Relaxed structures from a DFT study of P on Ca's site in CaF2 (Fm-3m)

They can include metastable forms and reference structures, such as a clean host or a free molecule. Learned potentials proposed many of the starting structures, and made any amorphous part.

A periodic cell (Ca38F78P, charge -2, atomic moments summing to 0.5 μB), relaxed in r2SCAN:
117
Lattice="-8.1575 5.4383 8.1575 -8.1575 -8.1575 5.4383 8.1575 5.4383 8.1575" pbc="T T T"
F -1.516 -1.513 1.523
Ca -2.691 -0.005 2.701
F -4.072 -4.058 4.097
F -4.089 -1.349 4.097
F -4.086 1.356 4.087
F -1.359 -1.358 4.157
F -1.362 1.341 4.173
F 1.335 1.329 4.229
Ca -2.724 -2.71 5.439
Ca -5.428 -5.468 5.496
Ca -5.446 0.012 5.458
Ca -0.004 -0.01 5.486
Ca -2.719 2.7 5.454
Ca 2.71 2.7 5.452
F -6.501 3.691 6.447
F -4.076 -4.069 6.816
F -6.814 -3.991 6.787
F -6.795 -1.377 6.804
F -4.086 -1.362 6.811
F -1.379 -1.361 6.828
F -6.823 1.239 6.826
F -4.081 1.352 6.819
F -3.944 4.084 6.796
F -1.32 4.069 6.815
F 1.34 4.067 6.812
F 4.006 4.08 6.814
F -1.367 1.354 6.851
F 1.358 1.357 6.876
F -6.518 -6.473 7.187
Ca -8.185 -5.449 8.18
Ca -5.45 -2.739 8.165
Ca -8.16 -0.028 8.163
Ca -2.738 -0.001 8.184
Ca -0.005 2.715 8.186
Ca -5.462 2.762 8.176
Ca 2.699 5.435 8.167
F -9.533 -4.082 9.54
F -6.806 -4.09 9.539
F -4.088 -4.088 9.528
F -9.521 -1.394 9.527
F -6.8 -1.403 9.53
F -4.091 -1.369 9.522
F -1.357 -1.358 9.485
F -9.512 1.295 9.507
F -6.812 1.273 9.523
F -4.086 1.355 9.534
F -1.376 1.365 9.537
F 1.352 1.369 9.547
F -3.999 4.076 9.53
F -1.344 4.085 9.529
F 1.336 4.08 9.537
F 4.012 4.083 9.521
F -6.64 3.867 9.738
Ca -5.457 5.424 10.849
Ca -8.163 -2.737 10.887
Ca -2.717 -2.738 10.904
Ca -10.871 0.015 10.865
Ca -5.449 -0.002 10.882
Ca -0.025 -0.004 10.901
Ca -8.171 2.741 10.864
Ca -2.727 2.721 10.89
Ca 2.727 2.72 10.893
Ca -0.007 5.443 10.885
F -1.542 -1.22 12.111
F -9.518 -1.359 12.232
F -6.831 -1.366 12.241
F -4.151 -1.366 12.246
F -12.221 -1.283 12.167
F 1.385 1.332 12.236
F -9.525 1.356 12.238
F -6.798 1.351 12.234
F -4.079 4.072 12.25
F -1.365 4.098 12.243
F 1.356 4.074 12.241
F -4.083 6.791 12.245
F -1.376 6.791 12.227
F 1.35 6.787 12.235
F -4.081 1.357 12.251
F -1.355 1.413 12.25
F -6.812 4.077 12.337
F -14.034 -2.516 13.386
Ca -10.881 -2.708 13.591
Ca -8.164 0.009 13.587
Ca -2.716 -0.021 13.627
Ca -5.448 2.72 13.595
Ca 0.002 2.718 13.602
Ca -2.732 5.443 13.606
Ca -0.029 8.148 13.601
F -1.53 9.346 14.776
F -9.523 1.364 14.934
F -6.809 1.361 14.917
F -9.48 -1.352 14.956
F -6.821 -1.354 14.959
F -4.152 -1.365 14.958
F -12.108 -1.348 14.955
F -4.096 1.363 14.966
F -1.366 1.419 14.963
F -6.793 4.078 15.018
F -4.089 4.078 14.961
F -1.373 4.067 14.957
F -1.367 6.728 14.962
F -4.085 6.79 14.972
F -1.531 -1.189 15.141
Ca -10.876 0.003 16.323
Ca -5.448 -0.003 16.322
Ca -8.161 2.728 16.324
Ca -2.726 2.706 16.317
Ca -2.684 8.193 16.32
Ca -5.434 5.439 16.351
F -9.521 1.368 17.608
F -6.811 1.383 17.559
F -4.078 1.344 17.677
F -6.774 4.099 17.738
F -4.067 4.065 17.657
F -4.082 6.801 17.689
Ca -5.417 2.667 19.066
P -7.569 3.332 21.148

A periodic cell (Ca38F78P, atomic moments summing to 0.6 μB), relaxed in r2SCAN:
117
Lattice="-8.1575 5.4383 8.1575 -8.1575 -8.1575 5.4383 8.1575 5.4383 8.1575" pbc="T T T"
F -1.498 -1.524 1.533
Ca -2.712 0.005 2.716
F -4.08 -4.072 4.077
F -4.086 -1.346 4.089
F -4.094 1.379 4.094
F -1.365 1.367 4.119
F -1.354 -1.356 4.151
F 1.358 1.369 4.154
Ca -5.452 -5.415 5.434
Ca -2.739 -2.71 5.449
Ca -5.441 0.01 5.422
Ca -0.004 0.011 5.443
Ca -2.717 2.723 5.425
Ca 2.712 2.754 5.461
F -4.084 -4.064 6.807
F -6.799 -4 6.799
F -1.356 -1.358 6.811
F -6.795 -1.276 6.805
F -4.085 -1.345 6.803
F -4.067 1.348 6.807
F -1.371 1.364 6.81
F 1.35 1.374 6.822
F -6.791 1.499 6.791
F -4.198 4.073 6.787
F -1.421 4.081 6.806
F 1.311 4.089 6.808
F 4.024 4.099 6.816
F -6.628 -6.645 6.972
F -6.992 4.288 6.995
Ca -8.154 -5.436 8.153
Ca -5.443 -2.696 8.165
Ca -8.16 0.013 8.165
Ca -2.695 -0.024 8.167
Ca -5.345 2.633 8.162
Ca -0.021 2.718 8.167
P -7.901 5.188 8.165
Ca 2.705 5.446 8.169
F -7.013 4.307 9.357
F -9.515 -4.076 9.524
F -4.078 -4.058 9.518
F -6.795 -4.046 9.528
F -9.509 -1.371 9.516
F -1.346 -1.365 9.493
F -6.795 -1.299 9.527
F -4.084 -1.34 9.525
F -9.5 1.305 9.522
F -4.066 1.353 9.521
F -1.372 1.365 9.525
F 1.357 1.363 9.512
F -6.785 1.49 9.542
F -4.21 4.077 9.535
F -1.43 4.077 9.521
F 1.311 4.08 9.521
F 4.021 4.093 9.52
Ca -8.169 -2.71 10.88
Ca -2.71 -2.709 10.891
Ca -10.874 0.002 10.876
Ca -5.429 -0.002 10.91
Ca 0.001 -0.003 10.886
Ca -2.718 2.712 10.907
Ca 2.711 2.724 10.876
Ca -0.016 5.432 10.869
Ca -5.393 5.541 10.948
Ca -8.247 2.676 10.952
F -6.783 4.072 12.107
F -12.178 -1.366 12.235
F -9.504 -1.362 12.242
F -6.806 -1.353 12.242
F -4.095 -1.353 12.249
F -1.38 -1.332 12.163
F -4.078 1.363 12.24
F -1.361 1.382 12.241
F 1.347 1.411 12.241
F -4.071 4.101 12.245
F -1.365 4.088 12.241
F 1.358 4.106 12.235
F -1.388 6.784 12.22
F 1.336 6.8 12.23
F -9.542 1.345 12.257
F -6.814 1.352 12.263
F -4.067 6.839 12.262
Ca -0.09 8.116 13.53
Ca -10.888 -2.707 13.598
Ca -2.658 -0.058 13.607
Ca -8.166 -0.011 13.616
Ca -5.427 2.712 13.591
Ca 0.005 2.735 13.597
Ca -2.722 5.439 13.613
F -1.495 9.358 14.787
F -9.516 1.367 14.933
F -4.069 1.355 14.946
F -6.79 4.081 14.879
F -4.078 4.074 14.95
F -12.178 -1.36 14.953
F -9.508 -1.363 14.958
F -6.803 -1.352 14.968
F -4.094 -1.355 14.972
F -1.368 -1.348 15.04
F -6.79 1.361 14.997
F -1.349 1.37 14.952
F -1.349 4.079 14.958
F -1.35 6.747 14.964
F -4.081 6.804 14.951
Ca -10.88 0.026 16.302
Ca -5.429 0.007 16.322
Ca -8.154 2.727 16.3
Ca -2.698 2.713 16.293
Ca -5.438 5.46 16.294
Ca -2.734 8.174 16.321
F -9.503 1.365 17.605
F -6.786 4.077 17.579
F -4.049 4.105 17.643
F -4.066 1.383 17.668
F -4.079 6.803 17.677
F -6.782 1.356 17.8
Ca -5.385 2.814 18.961
F -6.631 4.213 20.215

A periodic cell (Ca38F78P, charge +2, atomic moments summing to 0.7 μB), relaxed in r2SCAN:
117
Lattice="-8.1575 5.4383 8.1575 -8.1575 -8.1575 5.4383 8.1575 5.4383 8.1575" pbc="T T T"
P 0.047 0.132 0.288
F -1.57 -1.549 1.534
Ca -2.786 -0.088 2.801
F 1.357 1.382 3.897
F -4.033 -4.014 4.024
F -1.396 1.401 4.024
F -4.115 -1.359 4.125
F -4.116 1.359 4.11
F -1.367 -1.342 4.176
Ca -5.338 -5.315 5.296
Ca -5.472 0.009 5.445
Ca -0.015 0.01 5.427
Ca -2.753 2.726 5.44
Ca 2.708 2.732 5.439
Ca -2.716 -2.704 5.479
F -7.043 -6.875 6.094
F 1.336 1.377 6.713
F -6.791 -4.195 6.808
F -4.079 -4.056 6.777
F -6.813 -1.347 6.805
F -4.086 -1.342 6.822
F -4.066 1.337 6.824
F -1.379 1.357 6.766
F -6.806 1.552 6.806
F -4.267 4.08 6.784
F -1.445 4.091 6.801
F 1.329 4.098 6.793
F 4.027 4.08 6.789
F -9.141 -7.178 6.876
F -1.35 -1.36 6.89
F -7.082 4.834 7.371
Ca -0.026 2.747 8.119
Ca -5.442 -2.702 8.151
Ca -8.156 0.02 8.165
Ca -2.694 -0.034 8.192
Ca -5.331 2.614 8.163
Ca 2.727 5.443 8.168
Ca -8.182 -5.31 8.284
F 1.383 1.408 9.438
F -4.112 -4.113 9.48
F -6.807 -4.02 9.542
F -9.495 -1.364 9.511
F -4.082 -1.393 9.535
F -6.783 -1.279 9.52
F -9.48 1.31 9.513
F -4.05 1.325 9.535
F -1.341 1.368 9.492
F -4.238 4.054 9.537
F -1.446 4.071 9.516
F 1.3 4.102 9.495
F 4.009 4.119 9.511
F -9.529 -4.041 9.556
F -6.771 1.556 9.557
F -1.352 -1.373 9.734
F -7.298 4.658 9.683
Ca -2.765 -2.839 10.83
Ca 0.119 0.084 10.775
Ca 2.713 2.764 10.838
Ca -8.155 -2.667 10.912
Ca -10.844 0.019 10.857
Ca -5.428 0.003 10.898
Ca -2.699 2.68 10.885
Ca -0.022 5.42 10.866
Ca -8.258 2.68 10.962
Ca -5.338 5.411 11.01
F -12.103 -1.351 12.238
F -3.87 -1.362 12.243
F -1.366 1.181 12.221
F 1.352 1.496 12.224
F -1.359 3.994 12.242
F -6.781 4.059 12.178
F 1.34 4.125 12.241
F -1.415 6.746 12.208
F 1.306 6.808 12.242
F -9.461 -1.353 12.26
F -6.714 -1.348 12.254
F -6.812 1.344 12.275
F -9.53 1.352 12.277
F -4.098 1.365 12.252
F -4.05 4.041 12.251
F -4.077 6.784 12.254
F -0.673 -1.631 12.719
Ca -0.134 8.092 13.539
Ca -10.913 -2.716 13.597
Ca -8.155 -0.009 13.633
Ca -2.813 0.092 13.622
Ca -5.474 2.714 13.623
Ca 0.007 2.701 13.598
Ca -2.711 5.397 13.616
F -6.821 4.09 14.881
F -4.084 4.065 14.946
F -4.084 6.798 14.916
F -1.432 9.433 14.872
F -12.427 -1.355 14.952
F -9.577 -1.378 14.951
F -6.767 -1.353 14.974
F -3.94 -1.338 14.995
F -1.378 1.234 14.977
F -9.519 1.351 14.957
F -4.106 1.367 14.971
F -1.344 4.019 14.961
F -1.369 6.732 14.955
F -6.802 1.359 15.054
Ca -10.915 -0.017 16.272
Ca -8.167 2.706 16.342
Ca -2.722 2.736 16.322
Ca -5.43 5.466 16.258
Ca -2.741 8.145 16.311
Ca -5.457 -0.001 16.373
F -6.796 4.083 17.514
F -9.552 1.321 17.612
F -4.041 4.124 17.63
F -4.075 1.378 17.666
F -4.078 6.809 17.655
F -6.811 1.366 17.918
Ca -5.361 2.849 18.942
F -6.44 4.444 20.013

A periodic cell (Ca38F78P, charge -5), relaxed in r2SCAN:
117
Lattice="-8.1575 5.4383 8.1575 -8.1575 -8.1575 5.4383 8.1575 5.4383 8.1575" pbc="T T T"
F -2.44 -2.345 2.368
Ca -2.794 0.001 2.589
F -4.068 -4.108 4.078
F -4.164 -1.339 4.142
F -4.167 1.338 4.143
F -1.255 -1.293 4.197
F -1.267 1.295 4.223
F 1.381 1.333 4.151
Ca -2.7 -2.679 5.312
Ca -5.464 -5.459 5.433
Ca -2.709 2.672 5.354
Ca 2.731 2.716 5.423
Ca -5.447 0.022 5.466
Ca 0.044 0.003 5.48
F -6.626 3.909 6.6
F -4.066 -4.062 6.768
F -6.8 -4.024 6.795
F -6.755 -1.368 6.8
F -4.058 -1.372 6.806
F -1.358 -1.362 6.792
F -6.743 1.305 6.825
F -4.035 1.339 6.82
F -1.362 1.337 6.842
F 1.21 4.047 6.776
F -4.017 4.07 6.782
F -1.392 4.053 6.786
F 3.775 4.121 6.827
F 1.368 1.365 6.859
F -6.586 -6.613 6.984
Ca -8.315 -5.596 8.017
Ca -8.121 -0.056 8.147
Ca -5.458 2.742 8.143
Ca -5.428 -2.765 8.158
Ca -2.707 -0.056 8.229
Ca -0.047 2.693 8.176
P 6.848 5.456 8.353
F -1.254 -1.415 9.405
F -9.469 1.258 9.361
F -9.484 -4.076 9.513
F -6.816 -4.122 9.497
F -4.094 -4.065 9.499
F -9.527 -1.41 9.491
F -6.791 -1.422 9.514
F -4.114 -1.382 9.508
F -6.811 1.283 9.502
F 1.316 1.342 9.547
F -4.09 1.366 9.511
F -1.382 1.377 9.488
F -4.007 4.085 9.503
F -1.39 4.095 9.522
F 1.198 4.06 9.541
F 3.743 4.117 9.478
F -6.587 3.889 9.681
Ca -8.309 2.861 10.723
Ca -8.191 -2.752 10.835
Ca -10.867 0.069 10.799
Ca -5.461 5.436 10.847
Ca -5.432 0.016 10.873
Ca -0.083 -0.042 10.944
Ca -2.716 2.685 10.903
Ca 2.742 2.709 10.882
Ca -0.046 5.475 10.891
Ca -2.723 -2.703 11.128
F -2.237 -0.49 11.443
F -12.18 -1.362 12.211
F -9.55 -1.37 12.189
F -6.948 -1.345 12.197
F -9.485 1.326 12.189
F -6.821 1.386 12.19
F -4.103 1.393 12.245
F -1.19 1.603 12.164
F -4.062 4.102 12.232
F 1.347 4.148 12.221
F -4.082 6.805 12.217
F -1.378 6.827 12.169
F -4.387 -1.385 12.282
F 1.417 1.441 12.268
F -6.787 4.097 12.274
F -1.381 4.179 12.255
F 1.313 6.835 12.258
Ca -8.196 0.032 13.544
Ca -5.446 2.727 13.538
Ca -10.881 -2.717 13.57
Ca -5.634 -2.72 13.59
Ca 0.043 2.766 13.582
Ca -2.709 5.513 13.621
Ca -0.078 8.221 13.637
Ca -2.776 -0.221 13.663
F -2.215 8.688 14.163
F -1.289 1.406 14.794
F -12.163 -1.357 14.936
F -4.415 -1.413 14.935
F -9.547 -1.333 14.915
F -9.54 1.383 14.859
F -6.817 1.355 14.885
F -4.172 1.402 14.916
F -6.755 4.077 14.941
F -4.062 4.076 14.935
F -1.18 6.588 14.883
F -6.955 -1.322 14.964
F -1.365 4.014 14.964
F -4.102 6.777 14.973
F -2.463 -0.357 15.991
Ca -2.706 2.586 16.248
Ca -5.419 0.006 16.323
Ca -10.874 0.054 16.334
Ca -8.128 2.718 16.255
Ca -5.424 5.422 16.326
Ca -2.768 8.385 16.372
F -9.421 1.397 17.503
F -6.772 1.389 17.58
F -4.045 4.049 17.635
F -6.774 4.071 17.601
F -4.16 6.751 17.65
F -4.087 1.369 17.692
Ca -5.466 2.729 19.047
F -6.629 4.265 20.207

A periodic cell (Ca38F78P, charge -4, atomic moments summing to 0.5 μB), relaxed in r2SCAN:
117
Lattice="-8.1575 5.4383 8.1575 -8.1575 -8.1575 5.4383 8.1575 5.4383 8.1575" pbc="T T T"
P -1.037 -0.001 0.967
F -2.537 -2.408 2.485
Ca -2.865 0.007 2.833
F -4.096 -4.119 4.075
F -4.212 -1.346 4.189
F -4.218 1.347 4.188
F 1.351 1.326 4.171
F -1.323 -1.291 4.283
F -1.327 1.297 4.31
Ca -2.723 -2.716 5.336
Ca -5.471 -5.452 5.422
Ca -2.734 2.711 5.362
Ca 2.707 2.71 5.416
Ca -5.497 0.007 5.48
Ca 0.027 -0.005 5.514
F -6.794 -3.995 6.74
F -6.691 3.955 6.66
F -4.07 -4.07 6.774
F -6.808 -1.36 6.791
F -4.093 -1.375 6.818
F -1.382 -1.375 6.837
F -6.805 1.328 6.787
F -4.074 1.348 6.817
F -4.037 4.077 6.779
F -1.371 4.06 6.786
F 1.275 4.056 6.759
F 3.939 4.106 6.776
F -1.372 1.355 6.88
F 1.375 1.366 6.851
F -6.538 -6.545 7.017
Ca -8.334 -5.654 8.085
Ca -5.466 -2.769 8.14
Ca -8.167 -0.031 8.125
Ca -5.466 2.735 8.142
Ca -2.735 -0.021 8.171
Ca -0.028 2.706 8.174
F -1.345 -1.378 9.437
F -9.451 1.321 9.374
F 3.813 4.149 9.445
F -9.492 -4.053 9.539
F -6.814 -4.124 9.488
F -4.084 -4.083 9.495
F -9.531 -1.381 9.481
F -6.801 -1.417 9.497
F -4.105 -1.369 9.511
F -6.801 1.258 9.463
F -4.079 1.362 9.514
F -1.383 1.356 9.516
F 1.35 1.365 9.513
F -3.992 4.091 9.488
F -1.371 4.083 9.507
F 1.251 4.081 9.509
F -6.537 3.825 9.72
Ca -8.182 -2.74 10.825
Ca -10.858 0.091 10.802
Ca -8.334 2.932 10.786
Ca -5.492 5.437 10.843
Ca -2.729 -2.708 10.92
Ca -5.46 0.027 10.861
Ca -0.006 0.001 10.895
Ca -2.73 2.71 10.887
Ca 2.775 2.725 10.855
Ca -0.033 5.464 10.861
F -1.634 -1.061 11.944
F -12.188 -1.352 12.196
F -9.524 -1.364 12.184
F -4.22 -1.372 12.223
F -6.88 -1.345 12.182
F -9.483 1.32 12.222
F -4.064 1.339 12.227
F -6.807 1.382 12.194
F 1.386 1.429 12.206
F -1.303 1.492 12.178
F -4.086 4.085 12.221
F 1.325 4.125 12.204
F -1.392 4.15 12.223
F -4.088 6.798 12.21
F -1.395 6.824 12.183
F 1.313 6.811 12.212
F -6.813 4.096 12.306
Ca -5.563 -2.714 13.537
Ca -8.174 0.027 13.546
Ca -5.45 2.709 13.536
Ca -10.872 -2.714 13.555
Ca 0.008 2.734 13.55
Ca -2.732 5.467 13.607
Ca -0.015 8.177 13.594
Ca -2.707 -0.208 13.743
F -1.633 9.238 14.642
F -1.276 1.373 14.82
F -12.153 -1.372 14.91
F -4.349 -1.426 14.903
F -9.524 -1.346 14.91
F -6.905 -1.336 14.93
F -9.536 1.364 14.886
F -6.819 1.353 14.909
F -4.154 1.402 14.894
F -1.383 4.024 14.932
F -4.079 4.075 14.931
F -1.306 6.682 14.885
F -4.072 6.822 14.942
F -6.772 4.056 14.967
F -2.549 -0.29 16.104
Ca -10.891 0.011 16.278
Ca -5.396 0.005 16.3
Ca -2.704 2.585 16.261
Ca -8.165 2.711 16.281
Ca -5.415 5.422 16.307
Ca -2.699 8.373 16.45
F -9.517 1.378 17.546
F -6.81 1.369 17.598
F -6.805 4.08 17.62
F -4.062 4.056 17.639
F -4.138 6.758 17.614
F -4.129 1.393 17.696
Ca -5.487 2.736 19.064
F -6.703 4.211 20.277

A periodic cell (Ca19F40P, charge +3), relaxed in r2SCAN:
60
Lattice="-2.7192 5.4383 8.1575 8.1575 5.4383 2.7192 -8.1575 5.4383 -2.7192" pbc="T T T"
F -7.035 5.982 -1.671
F -4.32 6.826 -1.326
Ca -2.748 2.853 -0.083
P 0.005 0.014 0.002
Ca -0.001 5.459 0.012
Ca -2.892 7.995 0.041
Ca -5.422 5.29 0.103
F -1.003 1.147 0.605
F -0.614 9.844 1.084
F -6.837 6.803 1.195
F 1.441 3.849 1.388
F -1.325 4.028 1.433
F 1.343 6.545 1.401
F -4.122 6.723 1.376
F 4.016 6.778 1.388
F -1.385 6.91 1.437
F -3.921 9.481 1.378
F -4.036 4.079 1.462
F 1.727 9.049 1.779
Ca 2.849 5.423 2.736
Ca -5.47 8.137 2.695
Ca 0.028 2.868 2.848
Ca -2.693 5.461 2.8
Ca 0.117 8.042 2.847
Ca -2.886 10.884 2.805
F -4.032 6.854 3.944
F -1.423 9.538 3.875
F -1.42 12.275 3.873
F 1.444 4.119 4.082
F 1.538 6.773 4.126
F 4.296 6.837 4.082
F -7.011 9.527 4.097
F -4.255 9.588 4.055
F -4.164 12.247 4.098
F 1.312 9.51 4.235
F -1.298 4.086 4.308
F -1.296 6.826 4.301
Ca -2.834 8.319 5.331
Ca -2.747 13.499 5.335
Ca 0.163 5.481 5.38
Ca -5.565 10.937 5.446
Ca -0.026 10.898 5.384
Ca 2.748 8.228 5.486
F -4.439 7.306 6.404
F -1.336 9.446 6.745
F -1.397 12.327 6.746
F 1.319 12.278 6.718
F 1.204 6.882 6.805
F -6.732 9.58 6.792
F 1.401 9.639 6.807
F -4.059 9.809 6.78
F -4.159 12.51 6.794
F 4.117 9.553 6.981
F -2.096 6.498 7.074
F -1.705 15.195 7.554
Ca 0.174 8.364 8.14
Ca 2.707 11.067 8.073
Ca 0.032 13.511 8.259
F 1.603 9.535 9.507
F 4.331 10.36 9.826

A periodic cell (Ca38F78P, charge +3), relaxed in r2SCAN:
117
Lattice="-8.1575 5.4383 8.1575 -8.1575 -8.1575 5.4383 8.1575 5.4383 8.1575" pbc="T T T"
Ca -2.855 -0.006 2.849
F -1.361 -1.365 3.879
F -1.384 1.392 3.874
F 1.376 1.373 3.863
F -4.035 -4.041 4.066
F -4.117 -1.366 4.097
F -4.107 1.366 4.116
Ca -5.3 -5.296 5.44
Ca -2.679 -2.704 5.441
Ca 0.004 0.02 5.399
Ca -2.749 2.741 5.448
Ca 2.736 2.726 5.406
Ca -5.457 -0.014 5.467
F -1.337 -1.342 6.68
F -1.356 1.385 6.683
F 1.36 1.363 6.701
F -6.783 -4.226 6.799
F -4.044 -4.044 6.796
F -6.819 -1.356 6.8
F -4.082 -1.362 6.772
F -4.08 1.358 6.798
F -6.793 1.504 6.804
F -4.264 4.07 6.786
F -1.422 4.103 6.786
F 1.418 4.087 6.784
F 4.258 4.061 6.771
F -7.121 4.326 7.568
Ca -2.716 0.009 8.087
Ca 0.01 2.751 8.09
Ca -5.448 -2.693 8.152
Ca -8.16 0.017 8.165
Ca 2.743 5.43 8.155
Ca -8.162 -5.283 8.284
Ca -5.342 2.62 8.295
F -8.75 4.399 9.245
F -7.056 6.01 9.194
F -1.363 -1.362 9.338
F -1.389 1.416 9.41
F -6.804 -4.051 9.545
F -4.107 -4.062 9.482
F -9.528 -4.019 9.541
F -6.828 -1.395 9.51
F -9.521 -1.276 9.512
F -4.131 -1.32 9.456
F -6.831 1.229 9.526
F -4.04 1.319 9.548
F 1.334 1.385 9.452
F -3.941 4.107 9.504
F -1.29 4.099 9.476
F 1.447 4.068 9.506
F 4.266 4.059 9.523
F -9.537 1.555 9.552
F -6.394 3.676 9.943
Ca -0.132 0.111 10.74
Ca -2.829 -2.587 10.762
Ca 0.018 5.396 10.84
Ca -8.173 -2.669 10.913
Ca -10.853 0.034 10.884
Ca -5.47 -0.022 10.892
Ca -2.686 2.747 10.86
Ca 2.698 2.69 10.868
Ca -8.024 2.614 11.01
Ca -5.327 5.312 10.988
F -1.759 -0.953 11.809
F -4.213 -1.381 12.247
F -12.422 -1.334 12.229
F -9.602 -1.343 12.246
F 1.381 1.168 12.199
F -4.115 1.406 12.203
F -1.325 1.496 12.225
F 1.366 4.001 12.239
F -1.328 4.12 12.241
F 1.373 6.745 12.211
F -1.352 6.777 12.207
F -6.865 -1.373 12.276
F -9.49 1.341 12.299
F -6.766 1.311 12.341
F -4.026 4.044 12.296
F -4.05 6.787 12.27
F -6.793 4.088 12.413
F -1.094 -3.295 12.543
F 0.598 -1.686 12.493
Ca -2.811 0.105 13.457
Ca 0.007 8.01 13.468
Ca -10.899 -2.703 13.597
Ca 0.004 2.707 13.587
Ca -2.707 5.418 13.599
Ca -8.164 -0.024 13.66
Ca -5.441 2.716 13.666
F -1.029 -1.613 14.172
F -1.362 1.219 14.947
F -9.572 -1.36 14.968
F -6.733 -1.377 14.966
F -12.413 -1.336 14.981
F -3.89 -1.345 14.965
F -9.516 1.363 15.05
F -4.075 1.367 14.953
F -4.074 4.088 14.98
F -1.337 4.08 14.951
F -4.112 6.769 14.955
F -1.373 6.95 14.952
F -6.8 1.341 15.069
F -6.82 4.068 15.071
Ca -10.892 0 16.346
Ca -5.406 -0.015 16.303
Ca -2.699 2.739 16.285
Ca -5.477 5.43 16.31
Ca -2.855 8.021 16.311
Ca -8.16 2.706 16.352
F -4.049 1.36 17.636
F -4.039 4.091 17.654
F -4.12 6.766 17.685
F -6.772 1.334 17.878
F -9.532 1.351 17.885
F -6.794 4.091 17.87
Ca -5.302 2.732 18.904
P -8.155 2.717 21.746

A periodic cell (Ca19F40P, charge +3), relaxed in r2SCAN:
60
Lattice="-2.7192 5.4383 8.1575 8.1575 5.4383 2.7192 -8.1575 5.4383 -2.7192" pbc="T T T"
F -4.411 4.072 -1.255
F -4.071 6.732 -1.296
F -6.6 7.102 -1.078
Ca -0.032 5.509 0.015
Ca -2.861 7.996 0.033
P -0.339 10.489 -0.004
Ca -2.923 2.943 0.083
Ca -5.495 5.6 0.133
F -0.42 1.174 0.267
F -1.925 10.384 0.426
F 1.396 4.299 1.35
F -1.39 6.876 1.395
F 1.422 7 1.379
F -4.062 9.451 1.394
F -1.398 4.012 1.474
F -4.145 4.168 1.495
F -4.107 6.799 1.517
F -6.864 6.882 1.492
F 0.047 10.162 1.544
Ca 2.821 5.464 2.734
Ca 0.129 2.894 2.831
Ca 0.011 8.03 2.84
Ca -5.491 8.187 2.793
Ca -2.92 10.832 2.786
Ca -2.746 5.433 2.87
F -1.425 12.255 3.765
F -1.433 9.502 3.885
F 1.314 9.529 3.955
F 1.432 4.198 4.132
F -1.364 6.78 4.054
F 1.434 6.814 4.1
F 4.204 6.848 4.099
F -6.988 9.521 4.121
F -4.182 9.528 4.133
F -4.157 12.179 4.065
F -4.112 6.814 4.285
F -1.344 4.081 4.385
F -9.658 10.421 5.062
Ca -0.063 10.903 5.344
Ca -2.758 13.422 5.283
Ca -2.682 8.262 5.405
Ca 0.036 5.594 5.488
Ca 2.67 8.181 5.473
Ca -5.555 10.855 5.47
F -1.218 7.135 6.591
F 1.251 9.536 6.705
F -1.493 9.762 6.713
F -1.339 12.452 6.708
F -4.218 9.375 6.835
F -4.128 12.216 6.756
F 1.321 12.207 6.796
F 1.39 6.833 6.865
F 4.028 9.454 6.944
F -3.143 14.314 7.84
Ca 2.575 10.834 8.008
Ca -0.054 8.193 8.167
Ca 0.108 13.483 8.153
F 4.684 10.745 9.32
F 1.511 9.479 9.493
F 1.593 12.263 9.515
